Computed properties of MgV2S6 (C2/m)

MgV2S6 was modelled from MgV2O6 (C2/m) by replacing O by S.

We optimised the atoms and lattice with plane-wave r2SCAN in our DFT code, keeping the symmetry. We then ran the hybrid HSE06 (VASP) on the result. For comparison we relaxed it with PBEsol (our DFT code) and the machine-learned potential PET-OMAD-S.

Computing times, on virtual CPUs of a shared Intel Xeon server
Method | k-points | One run
r2SCAN (our DFT code) | 8×8×4 | 2.9 min on 1 CPU
PBEsol (our DFT code) | 8×8×4 | 1.7 min on 1 CPU
SCAN (VASP) | 8×8×4 | not given
HLE17 (VASP) | 8×8×4 | not given
r2SCAN0 (VASP) | 4×4×2 | not given
HSE06 (VASP) | 4×4×2 | not given
PET-OMAD-S | n/a | under 1 s on 1 CPU
PBEsol+DMFT (w2dynamics) | 8×8×4 | not given
One run is the wall time to compute the 9-atom cell from scratch, at fixed geometry with those k-points, plus any analysis of its bands, orbitals and charges, which differs between methods. DMFT's k-points and times are for primitive cells, which can have fewer atoms, and one run covers its bands and all the iterations of its loop.

The formation energy's elemental references include the S8 molecule.

data_MgV2S6
_symmetry_space_group_name_H-M 'C2/m'
_symmetry_Int_Tables_number 12
_cell_length_a 11.801
_cell_length_b 4.194
_cell_length_c 8.52
_cell_angle_alpha 90
_cell_angle_beta 100.16
_cell_angle_gamma 90
loop_
_atom_site_label
_atom_site_fract_x
_atom_site_fract_y
_atom_site_fract_z
S1 0.0724 0 0.7347
S2 0.2169 0 0.3989
S3 0.6387 0 0.0941
Mg1 0 0 0
V1 0.2384 0 0.6881

Mg has 6 S at 2.55 to 2.69 Å; V has 5 S at 2.07 to 2.43 Å.

Property | Method and value
Band gap (eV) | r2SCAN gives 0.88, HSE06 gives 1.50, PBEsol gives 0.65
Formation energy (eV/atom) | r2SCAN gives −0.871, PBEsol gives −0.720
Volume per atom (Å³) | r2SCAN gives 23.06, PBEsol gives 22.15, PET-OMAD-S gives 22.35
Bulk modulus (GPa) | PBEsol gives 31, PET-OMAD-S gives 38
Harmonic-mean electron mass (m_e) | r2SCAN gives 1.188, PBEsol gives 1.119
Harmonic-mean hole mass (m_e) | r2SCAN gives 1.09, PBEsol gives 1.00

In r2SCAN the gap is indirect; the valence edge is mainly S p; the conduction edge is mainly V d. r2SCAN0 typically makes a semiconductor's gap 0.7 eV too wide. The hybrid r2SCAN0 in the program VASP disagrees on the band gap, giving 2.33 eV. Dynamical mean-field theory (PBEsol+DMFT in w2dynamics; U = 5.8 eV and J = 0.64 eV on V d; a static U of 3 eV on S p) describes the paramagnet at 600 K. Such results depend on U and J, and a gap is typically 0.6 eV off. The paramagnet is an insulator, whose states are 12% V d just below the gap and 71% just above. It has a gap of about 0.9 eV and no large unscreened d moment.

At 0 K, r2SCAN finds no imaginary vibration at the zone centre.